Relaxed structures: PbZrO3

Biaxial strain was applied to PbZrO3 in the (001) plane. Positive strain is tensile. Indices refer to the conventional cell of the ordered crystal (Amm2). The atoms and the rest of the lattice relaxed, so that the only stress is the imposed one.

PbZrO3 (Amm2), +1% biaxial strain in the (001) plane, relaxed in PBE (VASP):
{"group": "Amm2", "cell": {"a": 4.207, "b": 5.986, "c": 6.025}, "sites": [["O", "2a", 0, 0, 0.5549], ["O", "4e", 0.5, 0.2352, 0.7972], ["Pb", "2a", 0, 0, 0.9491], ["Zr", "2b", 0.5, 0, 0.5086]]}

PbZrO3 (Amm2), +2% biaxial strain in the (001) plane, relaxed in PBE (VASP):
{"group": "Amm2", "cell": {"a": 4.249, "b": 6.045, "c": 5.972}, "sites": [["O", "2a", 0, 0, 0.5529], ["O", "4e", 0.5, 0.2348, 0.7979], ["Pb", "2a", 0, 0, 0.9494], ["Zr", "2b", 0.5, 0, 0.5089]]}

PbZrO3 (Amm2), +2% biaxial strain in the (001) plane, other dimensions held, relaxed in PBE (VASP):
{"group": "Amm2", "cell": {"a": 4.249, "b": 6.045, "c": 6.08}, "sites": [["O", "2a", 0, 0, 0.5555], ["O", "4e", 0.5, 0.2362, 0.7995], ["Pb", "2a", 0, 0, 0.9442], ["Zr", "2b", 0.5, 0, 0.5082]]}
